Relaxed structures: NiZnInBi

Films of NiZnInBi with (11-20) faces were cut to different thicknesses. Each has the bulk's composition, and bare surfaces. The in-plane lattice was held at the bulk's, and all atoms relaxed.

The (11-20) surface of NiZnInBi (P3m1), 4.3 Å film, relaxed in PBEsol (VASP):
8
Lattice="5.0147 0 0 0 7.4065 0 0 0 15.1381" pbc="T T F"
Bi 4.099 1.843 6.072
In 0.924 5.563 6.108
Ni 0.01 0 7.579
Zn 2.489 0 7.582
Ni 0.01 3.703 7.559
Zn 2.489 3.703 7.556
In 0.924 1.86 9.03
Bi 4.099 5.546 9.066

The (11-20) surface of NiZnInBi (P3m1), 6.4 Å film, relaxed in PBEsol (VASP):
12
Lattice="5.0147 0 0 0 7.4065 0 0 0 17.2762" pbc="T T F"
Bi 4.171 1.251 6.255
Zn 2.415 3.533 6.477
Ni 4.974 3.701 6.679
In 1.061 6.087 6.698
Ni 0.021 0.099 8.638
Zn 2.587 0.295 8.638
In 0.959 2.455 8.638
Bi 3.786 5.04 8.638
Ni 4.974 3.701 10.597
In 1.061 6.087 10.579
Zn 2.415 3.533 10.799
Bi 4.171 1.251 11.021

The (11-20) surface of NiZnInBi (P3m1), 8.6 Å film, relaxed in PBEsol (VASP):
16
Lattice="5.0147 0 0 0 7.4065 0 0 0 19.4143" pbc="T T F"
Bi 4.276 1.229 6.192
Zn 2.416 3.353 6.557
In 1.064 5.949 6.67
Ni 5.006 3.624 6.765
Zn 2.496 0.31 8.266
Ni 5.002 0.156 8.556
Bi 3.792 5.026 8.663
In 1.02 2.572 8.894
In 1.02 6.276 10.52
Bi 3.792 1.323 10.751
Ni 5.002 3.859 10.858
Zn 2.496 4.013 11.149
Ni 5.006 7.327 12.65
In 1.064 2.245 12.744
Zn 2.416 7.057 12.857
Bi 4.276 4.933 13.222
